Computed properties of La2Ag4Al3Si (P-4m2)

La2Ag4Al3Si was built from La2Pd4Ga3Si (P-4m2) by replacing Ga by Al, then replacing Pd by Ag.

How was it computed?
Our DFT code relaxed the cell in r2SCAN, with our DFT code's soft PAW datasets, plane waves to 500 eV, Gaussian smearing of 0.1 eV. That geometry also served for the hybrid HSE06 (our DFT code). A copy was also relaxed with PBEsol (VASP) and the machine-learned potential PET-OMat-S.

Computing times, on virtual CPUs of a shared Intel Xeon server
Method | k-points | One run
r2SCAN (our DFT code) | 7×7×3 | 1.9 min on 1 CPU
r2SCAN (VASP) | 7×7×3 | not given
PBEsol (VASP) | 7×7×3 | not given
OFR2 (VASP) | 7×7×3 | not given
HSE06 (our DFT code) | 7×7×3 | 5.4 min on 4 CPUs
PET-OMat-S | n/a | under 1 s on 1 CPU
One run is the wall time to compute the 10-atom cell from scratch, at fixed geometry with those k-points, plus any analysis of its bands, orbitals and charges, which differs between methods.

HSE06 tends to make a metal's bands too wide and its moments too large, so a GGA is often nearer to measurement. The density of states is a broadened average over interpolated bands, and can be 20% or more from the value at the Fermi level itself.

Where are the atoms?
Tetragonal, P-4m2 (No. 115), with a = 4.427 Å, c = 10.717 Å
Si 1d (0, 0, 1/2)
Al 1c (1/2, 1/2, 1/2), 2g (1/2, 0, 0.1321)
Ag 1a (0, 0, 0), 1b (1/2, 1/2, 0), 2g (1/2, 0, 0.3731)
La 2g (0, 1/2, 0.2566)

What is known of its stability?
At 0 K, PET-OMat-S finds a vibration that is very soft or unstable.

What does the calculation predict?
Formation energy (eV/atom): r2SCAN gives −0.352, PBEsol gives −0.372, PET-OMat-S gives −0.356
Volume per atom (Å³): r2SCAN gives 21.00, PBEsol gives 20.37, PET-OMat-S gives 21.29
Density of states at E_F (states/eV per atom): r2SCAN gives 0.56, HSE06 gives 0.49, PBEsol gives 0.61

It has no band gap in r2SCAN. It has none in HSE06 either.